Relaxed structures: HfO2

The outermost plane of O on both faces of a (100) film of HfO2 was replaced by S or Se. The film has 24 atoms in its cell. They relaxed, at the in-plane lattice that an earlier step gave it.

A (100) film of HfO2, about 10 Å thick, relaxed in PBE (VASP):
24
Lattice="5.0998 0 0 0 5.0693 0 0 0 23.3275" pbc="T T F"
O 2.631 2.572 6.564
O 0.384 5.032 6.564
Hf 4.058 3.802 7.259
Hf 1.508 1.267 7.63
O 3.088 0.114 8.272
O 5.027 2.421 8.272
O 0.572 0.102 9.381
O 2.443 2.433 9.381
Hf 4.058 1.267 9.917
Hf 1.508 3.802 10.57
O 4.958 2.658 11.093
O 3.158 4.946 11.093
O 2.408 2.658 12.234
O 0.608 4.946 12.234
Hf 4.058 3.802 12.757
Hf 1.508 1.267 13.41
O 3.122 0.102 13.947
O 4.993 2.433 13.947
O 0.538 0.114 15.056
O 2.478 2.421 15.056
Hf 4.058 1.267 15.698
Hf 1.508 3.802 16.068
O 0.082 2.572 16.764
O 2.934 5.032 16.764

A (100) film of HfO2, about 10 Å thick, with S for the outermost O, relaxed in PBE (VASP):
24
Lattice="5.0998 0 0 0 5.0693 0 0 0 23.2791" pbc="T T F"
S 0.354 0.02 5.933
S 2.662 2.515 5.933
Hf 4.058 3.802 7.359
Hf 1.508 1.267 7.683
O 3.046 0.114 8.372
O 5.069 2.421 8.372
O 0.505 0.044 9.315
O 2.511 2.491 9.315
Hf 4.058 1.267 9.94
Hf 1.508 3.802 10.532
O 5.002 2.636 11.132
O 3.113 4.968 11.132
O 2.453 2.636 12.147
O 0.563 4.968 12.147
Hf 4.058 3.802 12.747
Hf 1.508 1.267 13.339
O 3.055 0.044 13.964
O 5.061 2.491 13.964
O 0.496 0.114 14.907
O 2.52 2.421 14.907
Hf 4.058 1.267 15.596
Hf 1.508 3.802 15.92
S 2.904 0.02 17.346
S 0.112 2.515 17.346

A (100) film of HfO2, about 10 Å thick, with Se for the outermost O, relaxed in PBE (VASP):
24
Lattice="5.0998 0 0 0 5.0693 0 0 0 23.2791" pbc="T T F"
Se 0.233 0 5.995
Se 2.783 2.535 5.995
Hf 1.508 1.267 7.786
Hf 4.058 3.802 7.786
O 2.783 0 8.726
O 0.233 2.534 8.726
O 0.233 0 9.325
O 2.783 2.535 9.325
Hf 4.058 1.267 10.33
Hf 1.508 3.802 10.332
O 2.784 0 11.343
O 0.232 2.535 11.343
O 0.234 0 11.936
O 2.782 2.535 11.936
Hf 1.508 1.267 12.949
Hf 4.058 3.802 12.947
O 2.783 0 13.954
O 0.233 2.535 13.954
O 0.233 0 14.553
O 2.783 2.534 14.553
Hf 4.058 1.267 15.493
Hf 1.508 3.802 15.493
Se 2.783 0 17.285
Se 0.233 2.535 17.285
